Relaxed structures: CoNiB

Films of CoNiB with (010) faces were cut to different thicknesses. Each has the bulk's composition, and bare surfaces. Indices refer to the conventional cell of the ordered crystal (Fdd2). The in-plane lattice was held at the bulk's, and all atoms relaxed.

The (010) surface of CoNiB (Fdd2), 4.6 Å film, spin-polarized, relaxed in PBEsol:
12
Lattice="4.9606 0 0 -1.2698 4.7953 0 0 0 17.1671" pbc="T T F"
B 0.032 4.071 6.865
Co 4.109 2.477 7.387
Co 4.688 0.15 7.484
Ni 2.278 0.783 7.518
Ni 1.644 3.177 7.47
B 0.688 1.623 8.352
B 3.238 3.478 8.815
Ni 3.289 0.005 9.649
Ni 0.805 0.005 9.698
Co 2.06 2.173 9.683
Co -0.503 2.208 9.78
B 0.812 3.47 10.302

The (010) surface of CoNiB (Fdd2), 6.9 Å film, relaxed in PBEsol:
18
Lattice="4.9606 0 0 -1.2698 4.7953 0 0 0 19.4612" pbc="T T F"
B 0.06 4.046 6.902
Co 4.128 2.458 7.422
Ni 1.676 3.139 7.439
Co 4.719 0.126 7.499
Ni 2.322 0.753 7.542
B 0.723 1.582 8.331
B 3.235 3.485 8.801
Co 2.03 2.243 9.683
Ni 2.005 4.793 9.703
Co -0.451 2.243 9.778
Ni -0.475 4.793 9.758
B 0.755 3.485 10.66
B 3.203 1.582 11.13
Ni -0.158 0.753 11.919
Co 2.239 0.126 11.962
Co 1.647 2.458 12.039
Ni -0.805 3.139 12.022
B 2.54 4.046 12.559

The (010) surface of CoNiB (Fdd2), 9.2 Å film, relaxed in PBEsol:
24
Lattice="4.9606 0 0 -1.2698 4.7953 0 0 0 21.7554" pbc="T T F"
B 0.027 4.076 6.899
Co 4.105 2.485 7.412
Ni 1.648 3.168 7.438
Co 4.687 0.161 7.509
Ni 2.293 0.781 7.527
B 0.703 1.609 8.335
B 3.21 3.504 8.797
Ni 3.234 0.006 9.692
Co 1.999 2.269 9.69
Ni 0.764 0.017 9.773
Co -0.492 2.26 9.774
B 0.701 3.485 10.661
B 3.189 1.569 11.094
Co 2.311 0.103 11.981
Ni -0.179 0.742 11.982
Co 1.682 2.513 12.066
Ni -0.822 3.128 12.063
B 2.565 4 12.959
B 1.376 1.092 13.42
Ni 0.168 2.417 14.228
Co -1.044 4.572 14.247
Ni 2.641 2.404 14.317
Co 1.352 4.604 14.343
B 3.933 1.069 14.857
